Relaxed structures from a DFT study of Fe on Ta's site in Ta3N5 (Cmcm)

They can include metastable forms and reference structures, such as a clean host or a free molecule. Learned potentials proposed many of the starting structures, and made any amorphous part.

A periodic cell (FeN50Ta29, charge -1, atomic moments summing to 3.8 μB), relaxed in r2SCAN:
80
Lattice="0 -10.2616 0 0 0 10.2984 -9.6807 -5.1308 0" pbc="T T T"
Ta -3.853 -11.632 0.604
Ta -9.668 -6.45 0.634
Ta -5.797 -6.496 0.611
Ta -1.899 -6.523 0.646
N -9.671 -12.198 0.691
N -5.782 -12.236 0.734
Ta -7.752 -11.657 0.659
N -3.871 -7.11 0.74
N -7.739 -7.078 0.762
N -1.918 -1.955 0.757
N -7.739 -9.771 1.212
N -3.871 -9.781 1.212
N -5.795 -4.646 1.21
N -1.93 -4.644 1.212
N -0.028 -9.721 1.276
N -7.686 -12.647 2.549
N -1.954 -7.556 2.548
Ta -3.87 -8.251 2.557
Ta -7.747 -8.238 2.556
N -9.673 -7.566 2.574
N -5.804 -7.552 2.565
Ta -5.813 -3.108 2.554
Ta -1.932 -3.109 2.554
N -3.855 -2.416 2.565
Fe -0.061 -8.41 2.659
N -9.67 -14.913 3.916
N -7.729 -9.783 3.908
N -3.855 -9.784 3.917
N -1.92 -4.652 3.908
N -5.799 -4.649 3.915
N -9.678 -12.304 4.29
N -5.79 -12.234 4.389
Ta -7.735 -11.67 4.446
N -7.736 -7.097 4.376
N -3.868 -7.103 4.383
N -1.922 -1.97 4.379
Ta -3.851 -11.635 4.518
Ta -9.668 -6.506 4.542
Ta -5.803 -6.498 4.519
Ta -1.924 -6.531 4.46
Ta -9.669 -14.006 5.747
Ta -7.741 -8.92 5.744
Ta -1.917 -3.784 5.746
Ta -3.865 -8.892 5.758
Ta -5.796 -3.76 5.755
N -7.732 -13.415 5.885
N -9.666 -8.281 5.905
N -5.803 -8.304 5.904
N -1.922 -8.286 5.892
N -3.85 -3.175 5.906
N -7.783 -10.759 6.342
N -1.888 -5.628 6.343
N -3.857 -10.745 6.362
N -9.669 -5.601 6.37
N -5.803 -5.614 6.363
N -9.667 -12.959 7.717
N -5.794 -12.952 7.708
Ta -7.726 -12.262 7.71
Ta -3.837 -12.28 7.715
N -7.739 -7.815 7.714
N -3.861 -7.825 7.708
Ta -9.653 -7.121 7.742
Ta -5.797 -7.147 7.718
Ta -1.912 -7.138 7.711
N -1.91 -2.683 7.715
N -7.726 -10.739 9.053
N -3.852 -10.742 9.058
N -9.651 -5.583 9.11
N -5.797 -5.61 9.061
N -1.926 -5.609 9.054
N -7.725 -13.411 9.533
N -9.668 -8.274 9.544
N -5.804 -8.293 9.524
N -1.935 -8.281 9.527
N -3.853 -3.165 9.522
Ta -9.674 -13.955 9.726
Ta -7.742 -8.908 9.672
Ta -3.869 -8.884 9.671
Ta -5.8 -3.751 9.667
Ta -1.921 -3.773 9.67

A periodic cell (FeN50Ta29, charge -4, atomic moments summing to 3.1 μB), relaxed in r2SCAN:
80
Lattice="0 -10.2616 0 0 0 10.2984 -9.6807 -5.1308 0" pbc="T T T"
N -9.665 -12.123 0.582
Ta -3.846 -11.65 0.619
Ta -9.664 -6.483 0.592
Ta -5.8 -6.517 0.625
N -5.76 -12.272 0.731
Ta -7.752 -11.685 0.698
N -3.895 -7.142 0.72
Ta -1.884 -6.557 0.701
N -7.736 -7.121 0.758
N -1.913 -1.984 0.761
N -9.66 -14.95 1.229
N -7.734 -9.796 1.234
N -3.861 -9.8 1.235
N -5.803 -4.664 1.236
N -1.929 -4.665 1.236
Fe -9.67 -13.395 2.483
N -7.656 -12.598 2.579
Ta -7.762 -8.252 2.58
Ta -3.868 -8.231 2.576
N -9.67 -7.617 2.586
N -5.807 -7.543 2.575
N -2.009 -7.471 2.579
Ta -5.801 -3.094 2.581
Ta -1.922 -3.124 2.579
N -3.848 -2.419 2.577
N -9.67 -14.93 3.948
N -7.729 -9.794 3.923
N -3.863 -9.794 3.921
N -5.794 -4.662 3.924
N -1.929 -4.664 3.925
N -5.763 -12.265 4.421
N -7.733 -7.113 4.392
N -3.893 -7.139 4.428
N -1.92 -1.98 4.391
N -9.668 -12.145 4.534
Ta -7.765 -11.686 4.482
Ta -3.85 -11.643 4.542
Ta -1.88 -6.556 4.479
Ta -9.667 -6.473 4.539
Ta -5.799 -6.514 4.535
Ta -9.668 -14.046 5.694
Ta -7.741 -8.942 5.764
Ta -3.865 -8.899 5.765
Ta -5.793 -3.769 5.767
Ta -1.917 -3.816 5.768
N -7.723 -13.445 5.901
N -9.665 -8.355 5.923
N -5.803 -8.315 5.923
N -1.928 -8.315 5.905
N -3.846 -3.185 5.924
N -7.674 -10.764 6.384
N -3.855 -10.762 6.384
N -9.667 -5.631 6.4
N -5.797 -5.629 6.381
N -1.978 -5.636 6.387
N -5.785 -13 7.728
N -9.663 -12.899 7.724
Ta -7.73 -12.289 7.735
N -3.862 -7.875 7.729
N -7.725 -7.839 7.729
Ta -9.654 -7.167 7.733
Ta -5.789 -7.177 7.731
Ta -1.888 -7.159 7.735
N -1.92 -2.708 7.727
Ta -3.836 -2.047 7.73
N -9.663 -5.638 9.042
N -7.648 -10.768 9.065
N -3.852 -10.764 9.072
N -5.789 -5.633 9.072
N -1.991 -5.639 9.069
N -9.667 -8.37 9.526
N -5.804 -8.317 9.534
N -3.848 -3.191 9.531
N -7.724 -13.452 9.551
N -1.926 -8.327 9.558
Ta -7.74 -8.949 9.685
Ta -3.867 -8.9 9.687
Ta -5.795 -3.773 9.694
Ta -1.925 -3.82 9.687
Ta -9.67 -14.04 9.792

A periodic cell (FeN100Ta59, charge -3, atomic moments summing to 3.9 μB), relaxed in r2SCAN:
160
Lattice="5.8084 -5.1308 10.2984 5.8084 -5.1308 -10.2984 13.553 5.1308 0" pbc="T T T"
Ta 15.494 -1.355 -9.679
N 13.563 -1.97 -9.542
N 5.809 -4.65 -9.107
Ta 9.67 -3.079 -7.724
Ta 13.555 -3.102 -7.724
N 11.634 -2.401 -7.724
N 15.493 -2.424 -7.724
N 9.673 -4.643 -6.381
N 13.554 -4.645 -6.378
N 15.499 0.488 -6.379
N 5.807 -4.651 -6.34
N 9.708 -1.983 -5.883
N 13.563 -1.971 -5.905
N 17.424 -1.972 -5.908
N 21.303 -1.969 -5.91
Ta 9.682 -6.487 -5.765
Ta 7.709 -1.404 -5.828
Ta 11.615 -1.371 -5.765
Ta 15.493 -1.355 -5.767
Ta 19.363 -1.339 -5.764
Ta 5.81 -3.763 -4.585
Ta 9.684 -3.751 -4.539
Ta 13.561 -3.76 -4.532
Ta 17.431 -3.761 -4.536
Ta 15.489 1.384 -4.538
N 3.87 -3.158 -4.388
N 7.751 -3.159 -4.39
N 11.63 -3.164 -4.379
N 15.495 -3.163 -4.386
N 19.363 -3.173 -4.382
N 13.545 1.968 -4.382
N 9.694 -5.61 -3.93
N 13.559 -5.611 -3.927
N 7.793 -0.483 -3.915
N 11.625 -0.482 -3.918
N 15.484 -0.48 -3.925
N 19.365 -0.482 -3.902
N 11.62 -7.804 -2.591
Ta 9.691 -7.14 -2.559
Ta 13.558 -7.145 -2.556
N 5.812 -2.673 -2.558
N 9.687 -2.701 -2.577
N 13.559 -2.696 -2.576
N 17.422 -2.7 -2.577
N 21.298 -2.703 -2.575
Ta 3.883 -2.008 -2.589
Ta 7.75 -2.014 -2.592
Ta 11.621 -2.026 -2.568
Ta 15.49 -2.015 -2.576
Ta 19.364 -2.016 -2.587
N 11.614 2.431 -2.571
N 15.49 2.428 -2.573
Ta 13.556 3.115 -2.561
N 9.637 -5.613 -1.235
N 13.602 -5.614 -1.234
N 17.434 -5.613 -1.231
N 21.293 -5.611 -1.224
N 3.885 -0.479 -1.22
N 7.752 -0.48 -1.222
N 11.619 -0.485 -1.224
N 15.494 -0.48 -1.225
N 19.354 -0.479 -1.225
N 9.678 -8.288 -0.759
N 13.559 -8.289 -0.758
N 3.873 -3.162 -0.758
N 7.749 -3.158 -0.756
N 11.621 -3.171 -0.759
N 15.49 -3.158 -0.761
N 19.353 -3.163 -0.766
N 9.687 1.968 -0.762
N 13.554 1.957 -0.767
Ta 11.618 -8.892 -0.564
Ta 5.811 -3.757 -0.628
Ta 9.677 -3.791 -0.618
Ta 13.56 -3.792 -0.615
Ta 17.426 -3.763 -0.619
Ta 21.296 -3.747 -0.611
Ta 7.752 1.371 -0.617
Ta 11.622 1.37 -0.613
Ta 15.495 1.375 -0.618
Ta 17.425 -6.502 0.617
Ta 3.874 -1.356 0.616
Ta 7.752 -1.369 0.614
Ta 11.619 -1.372 0.618
Ta 15.486 -1.367 0.617
Ta 19.365 -1.367 0.617
Ta 13.555 3.792 0.617
N 15.516 -7.114 0.733
N 11.618 -7.029 0.653
Ta 9.719 -6.534 0.68
Ta 13.517 -6.535 0.679
N 21.274 -1.984 0.731
N 5.812 -1.961 0.762
N 9.684 -1.959 0.765
N 13.555 -1.96 0.765
N 17.419 -1.971 0.757
N 11.617 3.159 0.759
N 15.495 3.162 0.76
N 5.811 -4.642 1.225
N 9.69 -4.643 1.225
N 13.549 -4.644 1.226
N 17.427 -4.646 1.226
N 21.308 -4.642 1.231
N 3.865 0.488 1.232
N 7.745 0.486 1.229
N 11.618 0.483 1.229
N 15.49 0.485 1.228
Fe 11.619 -8.302 2.576
N 9.612 -7.457 2.575
N 13.623 -7.46 2.575
Ta 5.806 -3.111 2.574
Ta 9.681 -3.119 2.575
Ta 13.552 -3.118 2.575
Ta 17.427 -3.106 2.575
Ta 21.31 -3.078 2.575
N 3.876 -2.431 2.575
N 7.748 -2.431 2.575
N 11.62 -2.428 2.575
N 15.49 -2.428 2.575
N 19.349 -2.402 2.575
Ta 11.623 2.028 2.575
Ta 15.483 2.029 2.575
N 13.555 2.7 2.575
N 5.811 -4.642 3.925
N 9.69 -4.643 3.925
N 13.55 -4.644 3.924
N 17.427 -4.646 3.924
N 11.618 0.483 3.921
N 15.49 0.485 3.922
N 5.811 -1.962 4.387
N 9.684 -1.959 4.384
N 13.554 -1.96 4.385
N 17.419 -1.972 4.393
N 21.273 -1.984 4.418
N 11.618 -7.03 4.496
Ta 9.719 -6.534 4.47
Ta 7.751 -1.369 4.536
Ta 11.618 -1.372 4.533
Ta 15.486 -1.366 4.534
Ta 19.364 -1.367 4.534
Ta 5.812 -3.757 5.777
Ta 9.677 -3.79 5.767
Ta 13.561 -3.792 5.764
Ta 17.427 -3.763 5.768
Ta 15.496 1.375 5.767
N 3.873 -3.162 5.907
N 7.75 -3.158 5.905
N 11.621 -3.171 5.909
N 15.49 -3.158 5.912
N 9.637 -5.613 6.384
N 11.618 -0.485 6.374
N 15.494 -0.48 6.375
N 19.355 -0.478 6.375
N 9.687 -2.7 7.726
N 13.559 -2.696 7.726
Ta 11.621 -2.026 7.718
Ta 15.49 -2.015 7.726
N 19.364 -0.481 9.052
N 11.63 -3.163 9.529
Ta 9.684 -3.751 9.688

A periodic cell (FeN100Ta59, charge -1, atomic moments summing to 3.8 μB), relaxed in r2SCAN:
160
Lattice="5.8084 -5.1308 10.2984 5.8084 -5.1308 -10.2984 13.553 5.1308 0" pbc="T T T"
Ta 15.491 -1.366 -9.682
N 13.559 -1.975 -9.542
N 5.805 -4.628 -9.033
Ta 9.678 -3.116 -7.724
Ta 13.55 -3.113 -7.724
N 11.629 -2.409 -7.724
N 15.488 -2.429 -7.724
N 9.685 -4.651 -6.371
N 13.552 -4.651 -6.374
N 5.806 -4.63 -6.414
N 15.482 0.483 -6.371
N 9.692 -1.972 -5.901
N 13.559 -1.975 -5.906
N 17.427 -1.966 -5.914
N 21.3 -1.966 -5.914
Ta 9.683 -6.498 -5.761
Ta 7.736 -1.403 -5.831
Ta 11.62 -1.37 -5.769
Ta 15.49 -1.366 -5.765
Ta 19.362 -1.351 -5.776
Ta 5.81 -3.733 -4.584
Ta 9.686 -3.758 -4.531
Ta 13.558 -3.765 -4.529
Ta 17.431 -3.761 -4.535
Ta 15.486 1.374 -4.531
N 3.872 -3.155 -4.403
N 7.747 -3.155 -4.406
N 11.624 -3.163 -4.386
N 15.495 -3.163 -4.386
N 19.366 -3.151 -4.4
N 13.551 1.975 -4.376
N 19.365 -0.468 -3.953
N 9.683 -5.612 -3.918
N 13.561 -5.617 -3.92
N 7.723 -0.501 -3.939
N 11.623 -0.484 -3.922
N 15.491 -0.482 -3.921
N 11.621 -7.835 -2.564
Ta 9.692 -7.143 -2.56
Ta 13.559 -7.149 -2.56
N 5.813 -2.704 -2.585
N 9.684 -2.702 -2.578
N 13.557 -2.703 -2.574
N 17.432 -2.694 -2.579
N 21.3 -2.693 -2.576
Ta 3.884 -2.012 -2.588
Ta 7.75 -2.018 -2.589
Ta 11.624 -2.023 -2.572
Ta 15.492 -2.019 -2.574
Ta 19.368 -2.003 -2.584
N 11.623 2.437 -2.57
N 15.491 2.438 -2.574
Ta 13.559 3.129 -2.564
N 9.709 -5.63 -1.211
N 13.533 -5.632 -1.211
N 17.432 -5.615 -1.227
N 21.3 -5.613 -1.228
N 3.876 -0.481 -1.231
N 7.753 -0.486 -1.23
N 11.625 -0.483 -1.225
N 15.488 -0.481 -1.225
N 19.361 -0.476 -1.235
N 3.876 -3.16 -0.764
N 7.752 -3.167 -0.764
N 11.619 -3.167 -0.76
N 15.487 -3.168 -0.763
N 19.358 -3.156 -0.772
N 9.686 1.967 -0.763
N 9.679 -8.285 -0.746
N 13.555 -8.286 -0.744
N 13.557 1.98 -0.749
Ta 11.617 -8.862 -0.566
Ta 5.814 -3.756 -0.626
Ta 9.685 -3.788 -0.612
Ta 13.551 -3.791 -0.612
Ta 17.426 -3.763 -0.622
Ta 21.293 -3.756 -0.619
Ta 7.749 1.366 -0.621
Ta 11.622 1.37 -0.615
Ta 15.495 1.373 -0.617
Ta 17.429 -6.5 0.621
Ta 3.876 -1.367 0.612
Ta 7.75 -1.373 0.613
Ta 11.619 -1.372 0.618
Ta 15.485 -1.37 0.617
Ta 19.359 -1.368 0.616
Ta 13.555 3.782 0.627
Ta 9.689 -6.532 0.68
Ta 13.544 -6.533 0.681
N 21.286 -1.973 0.748
N 11.616 -7.141 0.826
N 15.501 -7.103 0.75
N 5.812 -1.97 0.758
N 9.684 -1.971 0.761
N 13.553 -1.971 0.761
N 17.421 -1.972 0.754
N 11.619 3.165 0.764
N 15.492 3.166 0.764
N 9.679 -4.653 1.231
N 13.552 -4.654 1.231
N 5.809 -4.646 1.221
N 17.432 -4.645 1.224
N 21.29 -4.648 1.221
N 3.877 0.48 1.221
N 7.743 0.48 1.224
N 11.615 0.482 1.226
N 15.492 0.484 1.225
Fe 11.609 -8.393 2.576
N 9.618 -7.533 2.574
N 13.613 -7.533 2.574
Ta 5.807 -3.113 2.574
Ta 9.677 -3.119 2.574
Ta 13.55 -3.119 2.574
Ta 17.424 -3.108 2.574
Ta 21.293 -3.114 2.574
N 3.877 -2.431 2.574
N 7.746 -2.432 2.574
N 11.616 -2.434 2.575
N 15.488 -2.429 2.575
N 19.348 -2.401 2.575
Ta 11.614 2.02 2.574
Ta 15.49 2.021 2.574
N 13.554 2.693 2.574
N 9.68 -4.654 3.918
N 13.553 -4.654 3.918
N 5.809 -4.646 3.928
N 17.433 -4.645 3.925
N 11.616 0.482 3.923
N 15.492 0.483 3.924
N 11.615 -7.143 4.319
N 5.811 -1.97 4.391
N 9.683 -1.971 4.388
N 13.553 -1.971 4.388
N 17.421 -1.972 4.395
N 21.285 -1.973 4.4
Ta 9.688 -6.532 4.469
Ta 7.749 -1.373 4.536
Ta 11.617 -1.372 4.532
Ta 15.484 -1.369 4.533
Ta 19.358 -1.367 4.534
Ta 5.815 -3.757 5.774
Ta 9.686 -3.788 5.76
Ta 13.553 -3.79 5.76
Ta 17.427 -3.764 5.771
Ta 15.496 1.373 5.765
N 3.876 -3.16 5.913
N 7.753 -3.167 5.913
N 11.62 -3.167 5.909
N 15.487 -3.168 5.913
N 9.709 -5.63 6.359
N 11.624 -0.483 6.374
N 15.488 -0.481 6.375
N 19.36 -0.476 6.384
N 9.684 -2.702 7.727
N 13.557 -2.703 7.723
Ta 11.624 -2.023 7.722
Ta 15.492 -2.019 7.724
N 19.365 -0.467 9.103
N 11.623 -3.163 9.535
Ta 9.685 -3.758 9.68

A periodic cell (FeN100Ta59, charge +1), relaxed in r2SCAN:
160
Lattice="5.8084 -5.1308 10.2984 5.8084 -5.1308 -10.2984 13.553 5.1308 0" pbc="T T T"
Ta 15.468 -1.352 -9.677
N 13.541 -1.96 -9.539
N 5.806 -4.738 -9.007
N 5.803 -4.226 -7.848
Ta 9.652 -3.063 -7.718
Ta 13.532 -3.103 -7.724
N 11.597 -2.406 -7.728
N 15.467 -2.423 -7.735
N 9.666 -4.624 -6.382
N 13.545 -4.644 -6.378
N 15.496 0.511 -6.388
N 9.694 -1.973 -5.87
N 13.546 -1.965 -5.917
N 17.396 -1.942 -5.946
N 21.324 -1.939 -5.947
Ta 9.697 -6.474 -5.781
Ta 7.742 -1.392 -5.792
Ta 11.615 -1.355 -5.765
Ta 15.469 -1.343 -5.784
N 5.804 -2.069 -5.735
Ta 19.357 -1.619 -5.687
Ta 13.543 -3.763 -4.538
Ta 17.36 -3.78 -4.539
Ta 9.701 -3.747 -4.533
N 19.361 -3.125 -4.469
Ta 15.465 1.38 -4.533
N 11.631 -3.15 -4.379
N 15.481 -3.161 -4.402
N 13.535 1.99 -4.37
Ta 5.808 -3.553 -4.288
N 3.828 -3.168 -4.337
N 7.783 -3.166 -4.344
N 19.357 -0.385 -4.183
N 9.72 -5.61 -3.94
N 13.56 -5.611 -3.93
N 7.807 -0.467 -3.901
N 11.63 -0.471 -3.923
N 15.448 -0.481 -3.938
N 11.615 -7.833 -2.564
Ta 9.664 -7.114 -2.572
Ta 13.581 -7.132 -2.569
N 9.716 -2.676 -2.562
N 13.57 -2.7 -2.577
N 17.44 -2.665 -2.618
N 21.273 -2.652 -2.625
N 5.812 -2.633 -2.555
Ta 3.787 -1.965 -2.554
Ta 7.843 -1.972 -2.554
Ta 11.652 -2.01 -2.57
Ta 15.491 -2.003 -2.58
N 11.605 2.437 -2.559
Ta 13.521 3.151 -2.575
Ta 19.356 -1.945 -2.543
N 15.453 2.466 -2.547
N 19.363 -0.438 -1.283
N 9.654 -5.614 -1.23
N 13.576 -5.622 -1.227
N 17.431 -5.605 -1.235
N 21.258 -5.606 -1.225
N 3.877 -0.472 -1.199
N 7.778 -0.472 -1.205
N 11.618 -0.487 -1.224
N 15.508 -0.485 -1.231
N 9.657 -8.31 -0.802
N 13.56 -8.311 -0.782
N 3.882 -3.166 -0.77
N 7.757 -3.159 -0.761
N 11.63 -3.167 -0.761
N 15.499 -3.162 -0.771
N 19.356 -3.116 -0.825
N 9.669 1.976 -0.758
Ta 11.615 -8.836 -0.699
N 13.548 1.943 -0.741
Ta 9.696 -3.784 -0.605
Ta 13.557 -3.791 -0.618
Ta 17.419 -3.76 -0.629
Ta 21.299 -3.751 -0.623
Ta 5.823 -3.726 -0.573
Ta 7.737 1.382 -0.607
Ta 11.586 1.355 -0.623
Ta 15.517 1.356 -0.616
Ta 17.41 -6.495 0.613
Ta 7.767 -1.362 0.633
Ta 11.626 -1.381 0.62
Ta 15.491 -1.382 0.618
Ta 19.369 -1.379 0.61
Ta 3.881 -1.347 0.637
Ta 13.546 3.609 0.558
N 11.608 -7.218 0.663
N 15.483 -7.109 0.732
Ta 9.711 -6.532 0.671
Ta 13.511 -6.533 0.676
N 17.435 -1.967 0.747
N 21.292 -1.977 0.717
N 5.82 -1.967 0.758
N 9.692 -1.97 0.77
N 13.563 -1.969 0.764
N 11.591 3.15 0.758
N 15.508 3.149 0.76
N 5.819 -4.651 1.21
N 9.735 -4.656 1.227
N 13.51 -4.653 1.225
N 17.434 -4.635 1.209
N 21.311 -4.623 1.221
N 3.851 0.5 1.247
N 7.732 0.489 1.234
N 11.597 0.476 1.222
N 15.505 0.474 1.221
Fe 11.61 -7.649 2.642
N 9.639 -7.362 2.593
N 13.58 -7.364 2.597
Ta 5.821 -3.112 2.585
Ta 9.695 -3.123 2.58
Ta 13.55 -3.122 2.574
Ta 17.431 -3.104 2.567
Ta 21.319 -3.065 2.572
N 3.89 -2.431 2.566
N 7.756 -2.443 2.572
N 11.626 -2.428 2.576
N 15.498 -2.437 2.57
N 19.375 -2.39 2.553
Ta 11.582 2.015 2.555
Ta 15.512 2.016 2.559
N 13.55 2.679 2.566
N 9.73 -4.654 3.935
N 5.82 -4.645 3.923
N 13.513 -4.65 3.935
N 17.425 -4.636 3.918
N 11.588 0.488 3.925
N 15.518 0.491 3.926
N 5.819 -1.967 4.376
N 9.688 -1.965 4.379
N 13.559 -1.955 4.376
N 17.427 -1.968 4.378
N 21.276 -1.979 4.426
Ta 9.678 -6.525 4.505
Ta 7.76 -1.366 4.528
Ta 11.623 -1.375 4.522
Ta 15.487 -1.373 4.521
Ta 19.357 -1.369 4.535
Ta 5.831 -3.752 5.755
Ta 9.685 -3.773 5.771
Ta 13.557 -3.774 5.772
Ta 17.42 -3.756 5.765
Ta 15.562 1.356 5.762
N 3.888 -3.162 5.899
N 7.751 -3.155 5.902
N 11.622 -3.152 5.906
N 15.49 -3.138 5.905
N 9.618 -5.599 6.396
N 11.619 -0.475 6.377
N 15.5 -0.471 6.378
N 19.351 -0.467 6.383
N 9.688 -2.688 7.722
N 13.553 -2.695 7.727
Ta 11.624 -2.018 7.723
Ta 15.478 -2.012 7.729
N 19.34 -0.497 9.133
N 11.618 -3.153 9.533
Ta 9.68 -3.739 9.695

A periodic cell (FeN100Ta59, charge +3), relaxed in r2SCAN:
160
Lattice="5.8084 -5.1308 10.2984 5.8084 -5.1308 -10.2984 13.553 5.1308 0" pbc="T T T"
Ta 15.467 -1.35 -9.675
N 13.549 -1.967 -9.541
N 5.808 -4.682 -8.337
Ta 9.672 -3.096 -7.725
Ta 13.536 -3.107 -7.724
N 11.614 -2.392 -7.725
N 15.467 -2.42 -7.725
N 5.814 -4.644 -7.142
N 9.693 -4.632 -6.38
N 13.547 -4.644 -6.379
N 15.478 0.509 -6.369
N 5.804 -2.159 -5.909
N 9.687 -1.956 -5.895
N 13.548 -1.966 -5.908
N 17.402 -1.936 -5.938
N 21.328 -1.937 -5.939
Ta 9.704 -6.478 -5.781
Ta 7.756 -1.405 -5.816
Ta 11.623 -1.35 -5.773
Ta 15.467 -1.349 -5.775
Ta 19.361 -1.605 -5.685
Ta 13.547 -3.753 -4.54
Ta 17.373 -3.776 -4.532
Ta 9.7 -3.742 -4.538
N 19.366 -3.127 -4.456
Ta 15.474 1.379 -4.526
N 3.841 -3.163 -4.366
N 7.769 -3.164 -4.382
N 15.485 -3.15 -4.398
N 11.626 -3.145 -4.388
Ta 5.81 -3.582 -4.305
N 13.547 2.023 -4.345
N 19.355 -0.392 -4.135
N 9.693 -5.599 -3.934
N 13.593 -5.606 -3.932
N 7.743 -0.49 -3.937
N 11.635 -0.467 -3.922
N 15.452 -0.47 -3.926
N 11.622 -7.803 -2.579
Ta 9.617 -7.089 -2.584
Ta 13.637 -7.107 -2.586
N 5.813 -2.668 -2.573
N 9.708 -2.678 -2.574
N 13.565 -2.699 -2.579
N 17.438 -2.663 -2.609
N 21.267 -2.637 -2.615
Ta 3.804 -1.957 -2.567
Ta 7.831 -1.974 -2.565
Ta 11.649 -2.005 -2.577
Ta 15.488 -2.002 -2.579
Ta 13.533 3.197 -2.601
Ta 19.341 -1.935 -2.543
N 11.63 2.467 -2.541
N 15.457 2.492 -2.536
N 19.353 -0.439 -1.265
N 9.688 -5.617 -1.216
N 13.554 -5.621 -1.217
N 17.444 -5.597 -1.23
N 21.26 -5.602 -1.225
N 3.886 -0.468 -1.216
N 7.785 -0.475 -1.219
N 11.629 -0.474 -1.227
N 15.501 -0.469 -1.231
Ta 11.619 -8.714 -0.844
N 9.647 -8.297 -0.785
N 13.579 -8.297 -0.771
N 3.891 -3.153 -0.767
N 7.762 -3.16 -0.77
N 11.629 -3.153 -0.762
N 15.495 -3.148 -0.768
N 19.355 -3.107 -0.807
N 9.677 1.98 -0.753
N 13.557 2.003 -0.691
Ta 9.701 -3.773 -0.604
Ta 13.556 -3.778 -0.615
Ta 17.42 -3.753 -0.625
Ta 21.283 -3.754 -0.624
Ta 5.837 -3.73 -0.573
Ta 7.739 1.378 -0.611
Ta 11.567 1.354 -0.618
Ta 15.553 1.357 -0.613
Ta 13.553 3.529 0.54
Ta 17.433 -6.481 0.622
Ta 7.775 -1.361 0.628
Ta 11.631 -1.375 0.626
Ta 15.489 -1.374 0.624
Ta 19.353 -1.371 0.623
Ta 3.898 -1.347 0.63
N 11.613 -7.282 0.748
N 15.498 -7.088 0.743
Ta 9.668 -6.537 0.662
Ta 13.565 -6.534 0.663
N 21.286 -1.959 0.737
N 5.831 -1.969 0.76
N 9.697 -1.979 0.766
N 13.563 -1.972 0.764
N 17.428 -1.961 0.752
N 11.593 3.191 0.787
N 15.521 3.192 0.788
N 9.716 -4.667 1.227
N 13.534 -4.663 1.226
N 5.822 -4.644 1.217
N 17.441 -4.624 1.217
N 21.286 -4.622 1.218
N 3.885 0.499 1.229
N 7.739 0.487 1.228
N 11.593 0.489 1.219
N 15.522 0.492 1.219
Fe 11.616 -7.967 2.573
N 9.65 -7.509 2.572
N 13.576 -7.515 2.571
Ta 5.833 -3.107 2.574
Ta 9.699 -3.129 2.573
Ta 13.555 -3.127 2.574
Ta 17.429 -3.099 2.574
Ta 21.307 -3.096 2.574
N 3.905 -2.422 2.574
N 7.765 -2.434 2.574
N 11.63 -2.429 2.574
N 15.498 -2.423 2.574
N 19.363 -2.368 2.573
Ta 11.577 2.016 2.574
Ta 15.527 2.019 2.574
N 13.556 2.672 2.575
N 9.717 -4.668 3.921
N 13.533 -4.663 3.922
N 5.822 -4.644 3.928
N 17.442 -4.624 3.93
N 11.592 0.49 3.93
N 15.522 0.492 3.93
N 5.83 -1.971 4.388
N 9.698 -1.979 4.381
N 13.563 -1.971 4.382
N 17.429 -1.96 4.394
N 21.286 -1.957 4.409
Ta 9.667 -6.538 4.484
Ta 7.775 -1.362 4.521
Ta 11.631 -1.376 4.522
Ta 15.489 -1.374 4.524
Ta 19.353 -1.371 4.527
Ta 5.838 -3.733 5.721
Ta 9.703 -3.773 5.751
Ta 13.557 -3.778 5.762
Ta 17.422 -3.752 5.773
Ta 15.555 1.356 5.762
N 3.893 -3.155 5.914
N 7.762 -3.162 5.917
N 11.63 -3.152 5.909
N 15.497 -3.148 5.915
N 9.691 -5.616 6.362
N 11.629 -0.472 6.375
N 15.499 -0.469 6.38
N 19.353 -0.441 6.413
N 9.708 -2.676 7.721
N 13.565 -2.7 7.726
Ta 11.649 -2.005 7.724
Ta 15.488 -2.003 7.727
N 19.356 -0.398 9.279
N 11.627 -3.144 9.536
Ta 9.7 -3.742 9.685
